Relaxed structures: Ba4GeTeI2

One point defect at a time was put into Ba4GeTeI2: Ge-on-Te antisite; Ba vacancy (next to 2 Ge, 3 I and 1 Te). The perfect cell has 32 atoms. Its lattice was held, and the atoms relaxed.

A neutral Ge-on-Te antisite in Ba4GeTeI2 (P2/m), 32-atom cell, spin-polarized, relaxed in r2SCAN:
{"group": "C2/m", "cell": {"a": 17.382, "b": 19.915, "c": 10.143, "beta": 125.0}, "sites": [["Ba", "4i", 0.2303, 0, 0.2023], ["Ba", "4i", 0.246, 0.5, 0.2143], ["Ba", "8j", 0.0161, 0.1206, 0.789], ["Ba", "8j", 0.0226, 0.3753, 0.7836], ["Ba", "8j", 0.2449, 0.2511, 0.2131], ["Ge", "2a", 0, 0, 0], ["Ge", "8j", 0.2495, 0.1256, 0.9994], ["I", "2c", 0, 0, 0.5], ["I", "2d", 0, 0.5, 0.5], ["I", "4h", 0, 0.2494, 0.5], ["I", "8j", 0.2468, 0.374, 0.4957], ["Te", "2b", 0, 0.5, 0], ["Te", "4g", 0, 0.2526, 0]]}

A neutral Ge-on-Te antisite in Ba4GeTeI2 (P2/m), 32-atom cell, spin-polarized, relaxed in PBEsol:
{"group": "C2/m", "cell": {"a": 17.077, "b": 19.436, "c": 9.938, "beta": 125.29}, "sites": [["Ba", "4i", 0.2325, 0, 0.2079], ["Ba", "4i", 0.2466, 0.5, 0.217], ["Ba", "8j", 0.0133, 0.1205, 0.7847], ["Ba", "8j", 0.0199, 0.375, 0.7791], ["Ba", "8j", 0.2456, 0.2507, 0.217], ["Ge", "2a", 0, 0, 0], ["Ge", "8j", 0.2496, 0.1259, 0.9996], ["I", "2c", 0, 0, 0.5], ["I", "2d", 0, 0.5, 0.5], ["I", "4h", 0, 0.2485, 0.5], ["I", "8j", 0.2462, 0.3741, 0.4945], ["Te", "2b", 0, 0.5, 0], ["Te", "4g", 0, 0.2526, 0]]}

A neutral Ba vacancy (next to 2 Ge, 3 I and 1 Te) in Ba4GeTeI2 (P2/m), 32-atom cell, spin-polarized, relaxed in r2SCAN:
31
Lattice="5.8192 0 8.3081 -8.691 9.9573 0.0019 -8.691 -9.9573 0.0019" pbc="T T T"
Te -13.032 -2.502 0.026
Te -4.342 -2.476 0.025
Ge -8.669 0.001 0.021
Te -4.321 2.489 0.023
Ge -8.669 4.977 0.021
Ba -11.392 -4.993 1.819
Ba -7.359 -2.461 1.783
Ba -11.426 0.025 1.787
Ba -2.701 0.015 1.817
Ba -7.375 2.489 1.755
Ba -11.426 4.953 1.787
Ba -7.359 7.44 1.783
I -1.431 2.489 4.125
I -5.744 -4.82 4.2
I -10.111 -2.48 4.165
I -1.421 -2.498 4.163
I -5.8 0.013 4.151
I -10.104 2.489 4.192
I -5.8 4.966 4.151
I -5.744 9.798 4.2
Ba -4.259 -7.468 6.457
Ba -4.206 -2.439 6.533
Ba -0.149 0.009 6.515
Ba -4.176 2.489 6.546
Ba -0.149 4.97 6.515
Ba -4.206 7.418 6.533
Ba -0.122 -5.013 6.59
Ba -8.813 0.035 6.592
Ge -2.979 -4.84 8.158
Ge -2.979 9.818 8.158
Te -7.202 2.489 8.297

A neutral Ba vacancy (next to 2 Ge, 3 I and 1 Te) in Ba4GeTeI2 (P2/m), 32-atom cell, spin-polarized, relaxed in PBEsol (doubtful):
31
Lattice="5.7301 0 8.1196 -8.5387 9.718 -0.0117 -8.5387 -9.718 -0.0117" pbc="T T T"
Te -12.806 -2.439 0.016
Te -4.268 -2.421 0.028
Ge -8.511 0.015 0.007
Te -12.752 2.43 -0.01
Te -4.25 2.43 0.019
Ge -8.511 4.844 0.007
Ba -11.173 -4.884 1.784
Ba -7.212 -2.451 1.768
Ba -11.249 0.017 1.78
Ba -2.634 0.025 1.796
Ba -7.195 2.43 1.773
Ba -11.249 4.842 1.78
Ba -7.212 7.31 1.768
I -5.711 0.013 4.029
I -5.711 4.846 4.029
I -5.655 -4.733 4.07
I -9.919 -2.418 4.06
I -1.38 -2.441 4.072
I -9.917 2.43 4.073
I -1.379 2.43 4.06
I -5.655 9.592 4.07
Ba -4.177 -7.289 6.276
Ba -4.171 -2.387 6.294
Ba -0.084 0.004 6.324
Ba -4.121 2.43 6.317
Ba -0.084 4.855 6.324
Ba -4.171 7.246 6.294
Ba -0.119 -4.912 6.435
Ba -8.658 0.053 6.423
Ge -2.929 -4.723 7.949
Ge -2.929 9.582 7.949
